Relaxed structures: GaN

A uniaxial stress strained GaN along [110]. Positive strain is tensile. The atoms and the rest of the lattice relaxed, so that the only stress is the imposed one.

GaN (F-43m), -0.8% uniaxial strain along [110], relaxed in PBEsol (Quantum ESPRESSO):
{"group": "Imm2", "cell": {"a": 3.155, "b": 3.179, "c": 4.52}, "sites": [["Ga", "2a", 0, 0, 0.9994], ["N", "2b", 0, 0.5, 0.7506]]}

GaN (F-43m), -1.6% uniaxial strain along [110], relaxed in PBEsol (Quantum ESPRESSO):
{"group": "Imm2", "cell": {"a": 3.13, "b": 3.177, "c": 4.541}, "sites": [["Ga", "2a", 0, 0, 0.9988], ["N", "2b", 0, 0.5, 0.7512]]}

GaN (F-43m), -2.4% uniaxial strain along [110], relaxed in PBEsol (Quantum ESPRESSO):
{"group": "Imm2", "cell": {"a": 3.104, "b": 3.175, "c": 4.561}, "sites": [["Ga", "2a", 0, 0, 0.9982], ["N", "2b", 0, 0.5, 0.7518]]}

GaN (F-43m), -2.4% uniaxial strain along [110], other dimensions held, relaxed in PBEsol (Quantum ESPRESSO):
{"group": "Imm2", "cell": {"a": 3.104, "b": 3.181, "c": 4.498}, "sites": [["Ga", "2a", 0, 0, 0.002], ["N", "2b", 0, 0.5, 0.248]]}
